Relaxed structures: HfO2

The outermost plane of Hf on both faces of a (001) film of HfO2 was replaced by Ti, Zr or W. The film has 15 atoms in its cell. They relaxed, at the in-plane lattice that an earlier step gave it.

A (001) film of HfO2, about 8 Å thick, relaxed in PBE (VASP):
15
Lattice="4.876 0 0 0 4.876 0 0 0 19.4488" pbc="T T F"
O 3.847 1.029 6.535
O 1.029 3.847 6.535
Hf 2.438 2.438 6.705
Hf 0 0 7.97
O 1.491 1.491 8.121
O 3.385 3.385 8.121
O 3.923 0.953 9.724
Hf 2.438 2.438 9.724
O 0.953 3.923 9.724
O 1.491 1.491 11.328
O 3.385 3.385 11.328
Hf 0 0 11.478
Hf 2.438 2.438 12.743
O 3.847 1.029 12.914
O 1.029 3.847 12.914

A (001) film of HfO2, about 8 Å thick, with Ti for the outermost Hf, relaxed in PBE (VASP):
15
Lattice="4.876 0 0 0 4.876 0 0 0 19.4283" pbc="T T F"
O 3.756 1.12 6.61
O 1.12 3.756 6.61
Ti 2.438 2.438 6.833
Hf 0 0 7.96
O 1.495 1.495 8.114
O 3.381 3.381 8.114
O 3.936 0.94 9.714
Hf 2.438 2.438 9.714
O 0.94 3.936 9.714
O 1.495 1.495 11.314
O 3.381 3.381 11.314
Hf 0 0 11.468
Ti 2.438 2.438 12.595
O 3.756 1.12 12.819
O 1.12 3.756 12.819

A (001) film of HfO2, about 8 Å thick, with Zr for the outermost Hf, relaxed in PBE (VASP):
15
Lattice="4.876 0 0 0 4.876 0 0 0 19.4283" pbc="T T F"
O 3.856 1.02 6.521
O 1.02 3.856 6.521
Zr 2.438 2.438 6.668
Hf 0 0 7.974
O 1.489 1.489 8.116
O 3.387 3.387 8.116
O 3.923 0.953 9.714
Hf 2.438 2.438 9.714
O 0.953 3.923 9.714
O 1.489 1.489 11.312
O 3.387 3.387 11.312
Hf 0 0 11.455
Zr 2.438 2.438 12.76
O 3.856 1.02 12.907
O 1.02 3.856 12.907

A (001) film of HfO2, about 8 Å thick, with W for the outermost Hf, relaxed in PBE (VASP):
15
Lattice="4.876 0 0 0 4.876 0 0 0 19.4283" pbc="T T F"
O 3.748 1.128 6.654
O 1.128 3.748 6.654
W 2.438 2.438 6.913
Hf 0 0 8.061
O 1.401 1.401 8.151
O 3.475 3.475 8.151
O 3.925 0.951 9.714
Hf 2.438 2.438 9.714
O 0.951 3.925 9.714
O 1.401 1.401 11.278
O 3.475 3.475 11.278
Hf 0 0 11.367
W 2.438 2.438 12.515
O 3.748 1.128 12.774
O 1.128 3.748 12.774
